Relaxed structures: NbRuAu

Films of NbRuAu with (100) faces were cut to different thicknesses. Each has the bulk's composition, and bare surfaces. Indices refer to the conventional cell of the ordered crystal (Cmcm). The in-plane lattice was held at the bulk's, and all atoms relaxed.

The (100) surface of NbRuAu (Cmcm), 4.6 Å film, relaxed in r2SCAN:
18
Lattice="4.3892 0 0 0 14.4527 0 0 0 16.0572" pbc="T T F"
Au 1.097 4.042 6.409
Au 3.292 10.411 6.409
Ru 3.292 0.606 6.72
Ru 1.097 13.846 6.72
Nb 3.292 5.739 6.774
Nb 1.097 8.714 6.774
Nb 1.097 1.52 8.029
Au 3.292 3.185 8.029
Ru 1.097 6.354 8.029
Ru 3.292 8.099 8.029
Au 1.097 11.267 8.029
Nb 3.292 12.933 8.029
Ru 3.292 0.606 9.337
Nb 3.292 5.739 9.283
Nb 1.097 8.714 9.283
Ru 1.097 13.846 9.337
Au 1.097 4.042 9.649
Au 3.292 10.411 9.649

The (100) surface of NbRuAu (Cmcm), 4.6 Å film, relaxed in PBEsol:
18
Lattice="4.364 0 0 0 14.3544 0 0 0 16.0572" pbc="T T F"
Au 1.091 4.012 6.446
Au 3.273 10.343 6.446
Ru 3.273 0.606 6.736
Ru 1.091 13.749 6.736
Nb 3.273 5.704 6.768
Nb 1.091 8.651 6.768
Nb 1.091 1.539 8.029
Au 3.273 3.174 8.029
Ru 1.091 6.309 8.029
Ru 3.273 8.045 8.029
Au 1.091 11.181 8.029
Nb 3.273 12.815 8.029
Ru 3.273 0.606 9.321
Nb 3.273 5.704 9.29
Nb 1.091 8.651 9.29
Ru 1.091 13.749 9.321
Au 1.091 4.012 9.611
Au 3.273 10.343 9.611

The (100) surface of NbRuAu (Cmcm), 6.1 Å film, relaxed in r2SCAN:
24
Lattice="4.3892 0 0 0 14.4527 0 0 0 17.5858" pbc="T T F"
Au 1.097 4.1 6.412
Au 3.292 10.353 6.412
Ru 3.292 0.839 6.739
Ru 1.097 13.614 6.739
Nb 3.292 5.945 6.812
Nb 1.097 8.508 6.812
Nb 1.097 1.43 7.836
Nb 3.292 13.023 7.836
Au 3.292 3.326 7.894
Au 1.097 11.126 7.894
Ru 1.097 6.339 8.063
Ru 3.292 8.113 8.063
Ru 3.292 0.887 9.523
Ru 1.097 13.566 9.523
Au 1.097 3.9 9.691
Nb 3.292 5.797 9.75
Nb 1.097 8.656 9.75
Au 3.292 10.553 9.691
Nb 1.097 1.281 10.774
Ru 1.097 6.387 10.847
Ru 3.292 8.065 10.847
Nb 3.292 13.171 10.774
Au 3.292 3.126 11.174
Au 1.097 11.326 11.174

The (100) surface of NbRuAu (Cmcm), 6.1 Å film, relaxed in PBEsol:
24
Lattice="4.364 0 0 0 14.3544 0 0 0 17.5858" pbc="T T F"
Au 1.091 4.083 6.462
Au 3.273 10.271 6.462
Ru 3.273 0.803 6.744
Ru 1.091 13.551 6.744
Nb 3.273 5.903 6.821
Nb 1.091 8.451 6.821
Nb 1.091 1.456 7.855
Au 3.273 3.293 7.908
Au 1.091 11.061 7.908
Nb 3.273 12.898 7.855
Ru 1.091 6.3 8.09
Ru 3.273 8.054 8.09
Ru 3.273 0.877 9.496
Ru 1.091 13.477 9.496
Au 1.091 3.884 9.678
Nb 3.273 5.721 9.731
Nb 1.091 8.633 9.731
Au 3.273 10.47 9.678
Nb 1.091 1.274 10.765
Ru 1.091 6.374 10.842
Ru 3.273 7.98 10.842
Nb 3.273 13.08 10.765
Au 3.273 3.094 11.124
Au 1.091 11.261 11.124

The (100) surface of NbRuAu (Cmcm), 7.6 Å film, relaxed in r2SCAN:
30
Lattice="4.3892 0 0 0 14.4527 0 0 0 19.1144" pbc="T T F"
Au 1.097 4.142 6.427
Au 3.292 10.311 6.427
Ru 3.292 0.678 6.719
Ru 1.097 13.775 6.719
Nb 3.292 5.902 6.781
Nb 1.097 8.55 6.781
Au 3.292 3.211 7.817
Au 1.097 11.242 7.817
Nb 1.097 1.381 8.043
Nb 3.292 13.072 8.043
Ru 1.097 6.371 8.051
Ru 3.292 8.082 8.051
Ru 3.292 0.877 9.557
Au 1.097 3.887 9.557
Nb 3.292 5.672 9.557
Nb 1.097 8.78 9.557
Au 3.292 10.566 9.557
Ru 1.097 13.576 9.557
Nb 1.097 1.381 11.071
Ru 1.097 6.371 11.064
Ru 3.292 8.082 11.064
Nb 3.292 13.072 11.071
Au 3.292 3.211 11.297
Au 1.097 11.242 11.297
Nb 3.292 5.902 12.333
Nb 1.097 8.55 12.333
Ru 3.292 0.678 12.395
Ru 1.097 13.775 12.395
Au 1.097 4.142 12.687
Au 3.292 10.311 12.687

The (100) surface of NbRuAu (Cmcm), 7.6 Å film, relaxed in PBEsol:
30
Lattice="4.364 0 0 0 14.3544 0 0 0 19.1144" pbc="T T F"
Au 1.091 4.095 6.5
Au 3.273 10.26 6.5
Ru 3.273 0.679 6.747
Ru 1.091 13.675 6.747
Nb 3.273 5.858 6.783
Nb 1.091 8.496 6.783
Au 3.273 3.194 7.875
Au 1.091 11.16 7.875
Nb 1.091 1.395 8.054
Ru 1.091 6.327 8.061
Ru 3.273 8.028 8.061
Nb 3.273 12.96 8.054
Ru 3.273 0.862 9.557
Au 1.091 3.884 9.557
Nb 3.273 5.642 9.557
Nb 1.091 8.712 9.557
Au 3.273 10.47 9.557
Ru 1.091 13.492 9.557
Nb 1.091 1.395 11.06
Ru 1.091 6.327 11.053
Ru 3.273 8.028 11.053
Nb 3.273 12.96 11.06
Au 3.273 3.194 11.24
Au 1.091 11.16 11.24
Nb 3.273 5.858 12.332
Nb 1.091 8.496 12.332
Ru 3.273 0.679 12.367
Ru 1.091 13.675 12.367
Au 1.091 4.095 12.614
Au 3.273 10.26 12.614

The (100) surface of NbRuAu (Cmcm), 9.2 Å film, relaxed in r2SCAN:
36
Lattice="4.3892 0 0 0 14.4527 0 0 0 20.6431" pbc="T T F"
Au 1.097 4.111 6.377
Au 3.292 10.342 6.377
Nb 3.292 5.941 6.714
Nb 1.097 8.511 6.714
Ru 3.292 0.802 6.764
Ru 1.097 13.65 6.764
Nb 1.097 1.412 7.899
Au 3.292 3.327 7.863
Au 1.097 11.126 7.863
Nb 3.292 13.041 7.899
Ru 1.097 6.332 8.007
Ru 3.292 8.121 8.007
Ru 3.292 0.9 9.552
Au 1.097 3.944 9.558
Au 3.292 10.509 9.558
Ru 1.097 13.552 9.552
Nb 3.292 5.907 9.702
Nb 1.097 8.546 9.702
Nb 1.097 1.319 10.941
Nb 3.292 13.134 10.941
Au 3.292 3.283 11.085
Ru 1.097 6.326 11.091
Ru 3.292 8.127 11.091
Au 1.097 11.17 11.085
Ru 3.292 0.895 12.636
Ru 1.097 13.558 12.636
Nb 3.292 5.814 12.744
Nb 1.097 8.639 12.744
Au 1.097 3.9 12.78
Au 3.292 10.553 12.78
Nb 1.097 1.285 13.929
Ru 1.097 6.424 13.879
Ru 3.292 8.029 13.879
Nb 3.292 13.168 13.929
Au 3.292 3.116 14.266
Au 1.097 11.337 14.266

The (100) surface of NbRuAu (Cmcm), 9.2 Å film, relaxed in PBEsol:
36
Lattice="4.364 0 0 0 14.3544 0 0 0 20.6431" pbc="T T F"
Au 1.091 4.082 6.45
Au 3.273 10.272 6.45
Nb 3.273 5.902 6.743
Nb 1.091 8.452 6.743
Ru 3.273 0.782 6.792
Ru 1.091 13.572 6.792
Nb 1.091 1.43 7.932
Au 3.273 3.299 7.908
Au 1.091 11.056 7.908
Nb 3.273 12.925 7.932
Ru 1.091 6.289 8.046
Ru 3.273 8.066 8.046
Ru 3.273 0.886 9.547
Ru 1.091 13.469 9.547
Au 1.091 3.934 9.573
Au 3.273 10.42 9.573
Nb 3.273 5.847 9.706
Nb 1.091 8.507 9.706
Nb 1.091 1.33 10.937
Nb 3.273 13.024 10.937
Au 3.273 3.243 11.07
Ru 1.091 6.291 11.096
Ru 3.273 8.063 11.096
Au 1.091 11.111 11.07
Ru 3.273 0.889 12.598
Ru 1.091 13.466 12.598
Au 1.091 3.878 12.735
Nb 3.273 5.747 12.711
Nb 1.091 8.607 12.711
Au 3.273 10.476 12.735
Nb 1.091 1.275 13.901
Ru 1.091 6.395 13.852
Ru 3.273 7.96 13.852
Nb 3.273 13.08 13.901
Au 3.273 3.095 14.193
Au 1.091 11.259 14.193
